Relaxed structures: Ga3PAs2

In Ga3PAs2, every Ga atom was replaced by Al or In. Each began in the structure of Ga3PAs2, and the atoms and the lattice relaxed within its symmetry.

In3PAs2 (P3m1), relaxed in PBE (VASP):
{"group": "P3m1", "cell": {"a": 4.321, "c": 10.594}, "sites": [["As", "1b", "1/3", "2/3", 0.7475], ["As", "1c", "2/3", "1/3", 0.0869], ["In", "1a", 0, 0, 0.6601], ["In", "1b", "1/3", "2/3", 0.9998], ["In", "1c", "2/3", "1/3", 0.3397], ["P", "1a", 0, 0, 0.416]]}

Al3PAs2 (P3m1), held on the lattice of Ga3PAs2, relaxed in PBE (VASP):
{"group": "P3m1", "cell": {"a": 4.006, "c": 9.812}, "sites": [["Al", "1a", 0, 0, 0.6598], ["Al", "1b", "1/3", "2/3", 0], ["Al", "1c", "2/3", "1/3", 0.3401], ["As", "1b", "1/3", "2/3", 0.747], ["As", "1c", "2/3", "1/3", 0.0869], ["P", "1a", 0, 0, 0.4161]]}
